Relaxed structures: Cd3HgSTe3

In Cd3HgSTe3, every Hg atom was replaced by Zn or Pb. Each began in the structure of Cd3HgSTe3, and the atoms and the lattice relaxed within its symmetry.

Cd3HgSTe3 (P3m1), relaxed in BEEF-vdW (VASP):
{"group": "P3m1", "cell": {"a": 4.61, "c": 15.11}, "sites": [["Cd", "1b", "1/3", "2/3", 0.0188], ["Cd", "1b", "1/3", "2/3", 0.4933], ["Cd", "1c", "2/3", "1/3", 0.2323], ["Hg", "1c", "2/3", "1/3", 0.7574], ["S", "1b", "1/3", "2/3", 0.1902], ["Te", "1b", "1/3", "2/3", 0.6848], ["Te", "1c", "2/3", "1/3", 0.4243], ["Te", "1c", "2/3", "1/3", 0.9489]]}

Cd3HgSTe3 (P3m1), relaxed in r2SCAN+SOC (our DFT code):
{"group": "P3m1", "cell": {"a": 4.518, "c": 14.769}, "sites": [["Cd", "1b", "1/3", "2/3", 0.0181], ["Cd", "1b", "1/3", "2/3", 0.4943], ["Cd", "1c", "2/3", "1/3", 0.2316], ["Hg", "1c", "2/3", "1/3", 0.7568], ["S", "1b", "1/3", "2/3", 0.1904], ["Te", "1b", "1/3", "2/3", 0.6865], ["Te", "1c", "2/3", "1/3", 0.4246], ["Te", "1c", "2/3", "1/3", 0.9478]]}

Cd3HgSTe3 (P3m1), relaxed in HSE06 (our DFT code):
{"group": "P3m1", "cell": {"a": 4.525, "c": 14.781}, "sites": [["Cd", "1b", "1/3", "2/3", 0.0176], ["Cd", "1b", "1/3", "2/3", 0.4943], ["Cd", "1c", "2/3", "1/3", 0.2323], ["Hg", "1c", "2/3", "1/3", 0.7563], ["S", "1b", "1/3", "2/3", 0.19], ["Te", "1b", "1/3", "2/3", 0.6866], ["Te", "1c", "2/3", "1/3", 0.425], ["Te", "1c", "2/3", "1/3", 0.9478]]}

Cd3HgSTe3 (P3m1), relaxed in HISS+SOC (our DFT code):
{"group": "P3m1", "cell": {"a": 4.493, "c": 14.69}, "sites": [["Cd", "1b", "1/3", "2/3", 0.0172], ["Cd", "1b", "1/3", "2/3", 0.495], ["Cd", "1c", "2/3", "1/3", 0.2324], ["Hg", "1c", "2/3", "1/3", 0.7561], ["S", "1b", "1/3", "2/3", 0.1897], ["Te", "1b", "1/3", "2/3", 0.6874], ["Te", "1c", "2/3", "1/3", 0.4252], ["Te", "1c", "2/3", "1/3", 0.9469]]}

Cd3ZnSTe3 (P3m1), relaxed in BEEF-vdW (VASP):
{"group": "P3m1", "cell": {"a": 4.511, "c": 14.857}, "sites": [["Cd", "1b", "1/3", "2/3", 0.0122], ["Cd", "1b", "1/3", "2/3", 0.5032], ["Cd", "1c", "2/3", "1/3", 0.233], ["S", "1b", "1/3", "2/3", 0.1861], ["Te", "1b", "1/3", "2/3", 0.6972], ["Te", "1c", "2/3", "1/3", 0.4274], ["Te", "1c", "2/3", "1/3", 0.9363], ["Zn", "1c", "2/3", "1/3", 0.7546]]}

Cd3ZnSTe3 (P3m1), relaxed in r2SCAN+SOC (our DFT code):
{"group": "P3m1", "cell": {"a": 4.428, "c": 14.586}, "sites": [["Cd", "1b", "1/3", "2/3", 0.0125], ["Cd", "1b", "1/3", "2/3", 0.5035], ["Cd", "1c", "2/3", "1/3", 0.2325], ["S", "1b", "1/3", "2/3", 0.1865], ["Te", "1b", "1/3", "2/3", 0.6974], ["Te", "1c", "2/3", "1/3", 0.4271], ["Te", "1c", "2/3", "1/3", 0.9362], ["Zn", "1c", "2/3", "1/3", 0.7543]]}

Cd3ZnSTe3 (P3m1), relaxed in HSE06 (our DFT code):
{"group": "P3m1", "cell": {"a": 4.439, "c": 14.604}, "sites": [["Cd", "1b", "1/3", "2/3", 0.0124], ["Cd", "1b", "1/3", "2/3", 0.5029], ["Cd", "1c", "2/3", "1/3", 0.2329], ["S", "1b", "1/3", "2/3", 0.1864], ["Te", "1b", "1/3", "2/3", 0.6968], ["Te", "1c", "2/3", "1/3", 0.4275], ["Te", "1c", "2/3", "1/3", 0.9368], ["Zn", "1c", "2/3", "1/3", 0.7542]]}

Cd3ZnSTe3 (P3m1), relaxed in HISS+SOC (our DFT code):
{"group": "P3m1", "cell": {"a": 4.412, "c": 14.532}, "sites": [["Cd", "1b", "1/3", "2/3", 0.0125], ["Cd", "1b", "1/3", "2/3", 0.503], ["Cd", "1c", "2/3", "1/3", 0.2329], ["S", "1b", "1/3", "2/3", 0.1864], ["Te", "1b", "1/3", "2/3", 0.6968], ["Te", "1c", "2/3", "1/3", 0.4274], ["Te", "1c", "2/3", "1/3", 0.9368], ["Zn", "1c", "2/3", "1/3", 0.7542]]}

Cd3PbSTe3 (P3m1), unstable to distortion according to a learned potential, relaxed in PBEsol (our DFT code):
{"group": "P3m1", "cell": {"a": 4.47, "c": 15.689}, "sites": [["Cd", "1b", "1/3", "2/3", 0.0377], ["Cd", "1b", "1/3", "2/3", 0.4767], ["Cd", "1c", "2/3", "1/3", 0.2314], ["Pb", "1c", "2/3", "1/3", 0.7601], ["S", "1b", "1/3", "2/3", 0.2002], ["Te", "1b", "1/3", "2/3", 0.6577], ["Te", "1c", "2/3", "1/3", 0.4145], ["Te", "1c", "2/3", "1/3", 0.9716]]}

Cd3PbSTe3 (P3m1), unstable to distortion according to a learned potential, relaxed in BEEF-vdW (VASP):
{"group": "P3m1", "cell": {"a": 4.6, "c": 16.145}, "sites": [["Cd", "1b", "1/3", "2/3", 0.0364], ["Cd", "1b", "1/3", "2/3", 0.4772], ["Cd", "1c", "2/3", "1/3", 0.2324], ["Pb", "1c", "2/3", "1/3", 0.7594], ["S", "1b", "1/3", "2/3", 0.1992], ["Te", "1b", "1/3", "2/3", 0.6593], ["Te", "1c", "2/3", "1/3", 0.4155], ["Te", "1c", "2/3", "1/3", 0.9707]]}

Cd3PbSTe3 (P3m1), unstable to distortion according to a learned potential, relaxed in r2SCAN+SOC (our DFT code):
{"group": "P3m1", "cell": {"a": 4.515, "c": 15.875}, "sites": [["Cd", "1b", "1/3", "2/3", 0.0379], ["Cd", "1b", "1/3", "2/3", 0.4761], ["Cd", "1c", "2/3", "1/3", 0.2313], ["Pb", "1c", "2/3", "1/3", 0.7592], ["S", "1b", "1/3", "2/3", 0.2004], ["Te", "1b", "1/3", "2/3", 0.6578], ["Te", "1c", "2/3", "1/3", 0.4146], ["Te", "1c", "2/3", "1/3", 0.9727]]}

Cd3PbSTe3 (P3m1), unstable to distortion according to a learned potential, relaxed in HSE06 (our DFT code):
{"group": "P3m1", "cell": {"a": 4.523, "c": 15.878}, "sites": [["Cd", "1b", "1/3", "2/3", 0.0372], ["Cd", "1b", "1/3", "2/3", 0.4763], ["Cd", "1c", "2/3", "1/3", 0.2321], ["Pb", "1c", "2/3", "1/3", 0.7588], ["S", "1b", "1/3", "2/3", 0.1997], ["Te", "1b", "1/3", "2/3", 0.6584], ["Te", "1c", "2/3", "1/3", 0.4153], ["Te", "1c", "2/3", "1/3", 0.9722]]}

Cd3PbSTe3 (P3m1), unstable to distortion according to a learned potential, relaxed in HISS+SOC (our DFT code):
{"group": "P3m1", "cell": {"a": 4.493, "c": 15.832}, "sites": [["Cd", "1b", "1/3", "2/3", 0.0377], ["Cd", "1b", "1/3", "2/3", 0.4759], ["Cd", "1c", "2/3", "1/3", 0.2319], ["Pb", "1c", "2/3", "1/3", 0.7583], ["S", "1b", "1/3", "2/3", 0.2001], ["Te", "1b", "1/3", "2/3", 0.658], ["Te", "1c", "2/3", "1/3", 0.4151], ["Te", "1c", "2/3", "1/3", 0.9729]]}

Cd3PbSTe3 (P3m1), unstable to distortion according to a learned potential, relaxed in LDA (CP2K):
{"group": "P3m1", "cell": {"a": 4.431, "c": 15.611}, "sites": [["Cd", "1b", "1/3", "2/3", 0.0366], ["Cd", "1b", "1/3", "2/3", 0.4782], ["Cd", "1c", "2/3", "1/3", 0.2323], ["Pb", "1c", "2/3", "1/3", 0.7596], ["S", "1b", "1/3", "2/3", 0.1997], ["Te", "1b", "1/3", "2/3", 0.6592], ["Te", "1c", "2/3", "1/3", 0.4149], ["Te", "1c", "2/3", "1/3", 0.9695]]}

Cd3PbSTe3 (P3m1), held on the lattice of Cd3HgSTe3, relaxed in r2SCAN (our DFT code):
{"group": "P3m1", "cell": {"a": 4.524, "c": 14.772}, "sites": [["Cd", "1b", "1/3", "2/3", 0.0375], ["Cd", "1b", "1/3", "2/3", 0.4699], ["Cd", "1c", "2/3", "1/3", 0.2234], ["Pb", "1c", "2/3", "1/3", 0.7607], ["S", "1b", "1/3", "2/3", 0.207], ["Te", "1b", "1/3", "2/3", 0.6593], ["Te", "1c", "2/3", "1/3", 0.4151], ["Te", "1c", "2/3", "1/3", 0.9771]]}

Cd3PbSTe3 (P3m1), held on the lattice of Cd3HgSTe3, relaxed in PBEsol (our DFT code):
{"group": "P3m1", "cell": {"a": 4.478, "c": 14.638}, "sites": [["Cd", "1b", "1/3", "2/3", 0.0386], ["Cd", "1b", "1/3", "2/3", 0.4698], ["Cd", "1c", "2/3", "1/3", 0.2217], ["Pb", "1c", "2/3", "1/3", 0.7614], ["S", "1b", "1/3", "2/3", 0.2084], ["Te", "1b", "1/3", "2/3", 0.6588], ["Te", "1c", "2/3", "1/3", 0.414], ["Te", "1c", "2/3", "1/3", 0.9772]]}

Cd3PbSTe3 (P3m1), held on the lattice of Cd3HgSTe3, relaxed in BEEF-vdW (VASP):
{"group": "P3m1", "cell": {"a": 4.61, "c": 15.11}, "sites": [["Cd", "1b", "1/3", "2/3", 0.0361], ["Cd", "1b", "1/3", "2/3", 0.4717], ["Cd", "1c", "2/3", "1/3", 0.2257], ["Pb", "1c", "2/3", "1/3", 0.7605], ["S", "1b", "1/3", "2/3", 0.2049], ["Te", "1b", "1/3", "2/3", 0.6605], ["Te", "1c", "2/3", "1/3", 0.4158], ["Te", "1c", "2/3", "1/3", 0.9748]]}

Cd3PbSTe3 (P3m1), held on the lattice of Cd3HgSTe3, relaxed in r2SCAN+SOC (our DFT code):
{"group": "P3m1", "cell": {"a": 4.518, "c": 14.769}, "sites": [["Cd", "1b", "1/3", "2/3", 0.0377], ["Cd", "1b", "1/3", "2/3", 0.4699], ["Cd", "1c", "2/3", "1/3", 0.223], ["Pb", "1c", "2/3", "1/3", 0.7607], ["S", "1b", "1/3", "2/3", 0.2073], ["Te", "1b", "1/3", "2/3", 0.6593], ["Te", "1c", "2/3", "1/3", 0.4149], ["Te", "1c", "2/3", "1/3", 0.9773]]}

Cd3PbSTe3 (P3m1), held on the lattice of Cd3HgSTe3, relaxed in HSE06 (our DFT code):
{"group": "P3m1", "cell": {"a": 4.525, "c": 14.781}, "sites": [["Cd", "1b", "1/3", "2/3", 0.0368], ["Cd", "1b", "1/3", "2/3", 0.4703], ["Cd", "1c", "2/3", "1/3", 0.2246], ["Pb", "1c", "2/3", "1/3", 0.7602], ["S", "1b", "1/3", "2/3", 0.2061], ["Te", "1b", "1/3", "2/3", 0.6598], ["Te", "1c", "2/3", "1/3", 0.4157], ["Te", "1c", "2/3", "1/3", 0.9766]]}

Cd3PbSTe3 (P3m1), held on the lattice of Cd3HgSTe3, relaxed in HISS+SOC (our DFT code):
{"group": "P3m1", "cell": {"a": 4.493, "c": 14.689}, "sites": [["Cd", "1b", "1/3", "2/3", 0.0366], ["Cd", "1b", "1/3", "2/3", 0.4703], ["Cd", "1c", "2/3", "1/3", 0.2246], ["Pb", "1c", "2/3", "1/3", 0.7599], ["S", "1b", "1/3", "2/3", 0.2062], ["Te", "1b", "1/3", "2/3", 0.6598], ["Te", "1c", "2/3", "1/3", 0.4159], ["Te", "1c", "2/3", "1/3", 0.9768]]}
